Relaxed structures: IrSiP

Biaxial strain was applied to IrSiP in the (010) plane. Positive strain is tensile. Indices refer to the conventional cell of the ordered crystal (Pmn21). The atoms and the rest of the lattice relaxed, so that the only stress is the imposed one.

IrSiP (Pmn21), -0.75% biaxial strain in the (010) plane, relaxed in r2SCAN (VASP):
{"group": "Pmn2_1", "cell": {"a": 2.846, "b": 5.315, "c": 5.972}, "sites": [["Ir", "2a", 0, 0.2415, 0.0044], ["P", "2a", 0, 0.0875, 0.6277], ["Si", "2a", 0, 0.4116, 0.3741]]}

IrSiP (Pmn21), -0.75% biaxial strain in the (010) plane, relaxed in PBEsol (Quantum ESPRESSO):
{"group": "Pmn2_1", "cell": {"a": 2.813, "b": 5.318, "c": 5.943}, "sites": [["Ir", "2a", 0, 0.2405, 0.0039], ["P", "2a", 0, 0.0888, 0.6292], ["Si", "2a", 0, 0.4119, 0.3732]]}

IrSiP (Pmn21), -0.75% biaxial strain in the (010) plane, relaxed in mBEEF (VASP):
{"group": "Pmn2_1", "cell": {"a": 2.804, "b": 5.28, "c": 5.923}, "sites": [["Ir", "2a", 0, 0.2396, 0.0035], ["P", "2a", 0, 0.0883, 0.6286], ["Si", "2a", 0, 0.4112, 0.3741]]}

IrSiP (Pmn21), +0.75% biaxial strain in the (010) plane, relaxed in r2SCAN (VASP):
{"group": "Pmn2_1", "cell": {"a": 2.889, "b": 5.263, "c": 6.062}, "sites": [["Ir", "2a", 0, 0.2414, 0.0048], ["P", "2a", 0, 0.0875, 0.6284], ["Si", "2a", 0, 0.4107, 0.3731]]}

IrSiP (Pmn21), +0.75% biaxial strain in the (010) plane, relaxed in PBEsol (Quantum ESPRESSO):
{"group": "Pmn2_1", "cell": {"a": 2.856, "b": 5.259, "c": 6.033}, "sites": [["Ir", "2a", 0, 0.2404, 0.0041], ["P", "2a", 0, 0.0889, 0.6303], ["Si", "2a", 0, 0.4109, 0.3718]]}

IrSiP (Pmn21), +0.75% biaxial strain in the (010) plane, relaxed in mBEEF (VASP):
{"group": "Pmn2_1", "cell": {"a": 2.846, "b": 5.228, "c": 6.013}, "sites": [["Ir", "2a", 0, 0.2395, 0.0038], ["P", "2a", 0, 0.0884, 0.6294], ["Si", "2a", 0, 0.4103, 0.373]]}

IrSiP (Pmn21), +1.5% biaxial strain in the (010) plane, relaxed in r2SCAN (VASP):
{"group": "Pmn2_1", "cell": {"a": 2.91, "b": 5.238, "c": 6.108}, "sites": [["Ir", "2a", 0, 0.2414, 0.005], ["P", "2a", 0, 0.0874, 0.6286], ["Si", "2a", 0, 0.4103, 0.3726]]}

IrSiP (Pmn21), +1.5% biaxial strain in the (010) plane, relaxed in PBEsol (Quantum ESPRESSO):
{"group": "Pmn2_1", "cell": {"a": 2.877, "b": 5.231, "c": 6.077}, "sites": [["Ir", "2a", 0, 0.2403, 0.0043], ["P", "2a", 0, 0.0889, 0.6307], ["Si", "2a", 0, 0.4104, 0.3712]]}

IrSiP (Pmn21), +1.5% biaxial strain in the (010) plane, relaxed in mBEEF (VASP):
{"group": "Pmn2_1", "cell": {"a": 2.868, "b": 5.203, "c": 6.057}, "sites": [["Ir", "2a", 0, 0.2394, 0.004], ["P", "2a", 0, 0.0884, 0.6297], ["Si", "2a", 0, 0.4098, 0.3725]]}

IrSiP (Pmn21), +1.5% biaxial strain in the (010) plane, other dimensions held, relaxed in r2SCAN (VASP):
{"group": "Pmn2_1", "cell": {"a": 2.91, "b": 5.289, "c": 6.108}, "sites": [["Ir", "2a", 0, 0.2414, 0.005], ["P", "2a", 0, 0.0866, 0.6281], ["Si", "2a", 0, 0.4109, 0.373]]}

IrSiP (Pmn21), +1.5% biaxial strain in the (010) plane, other dimensions held, relaxed in PBEsol (Quantum ESPRESSO):
{"group": "Pmn2_1", "cell": {"a": 2.877, "b": 5.289, "c": 6.077}, "sites": [["Ir", "2a", 0, 0.2403, 0.0044], ["P", "2a", 0, 0.0878, 0.6301], ["Si", "2a", 0, 0.4111, 0.3717]]}

IrSiP (Pmn21), +1.5% biaxial strain in the (010) plane, other dimensions held, relaxed in mBEEF (VASP):
{"group": "Pmn2_1", "cell": {"a": 2.868, "b": 5.254, "c": 6.057}, "sites": [["Ir", "2a", 0, 0.2395, 0.004], ["P", "2a", 0, 0.0875, 0.6292], ["Si", "2a", 0, 0.4104, 0.373]]}
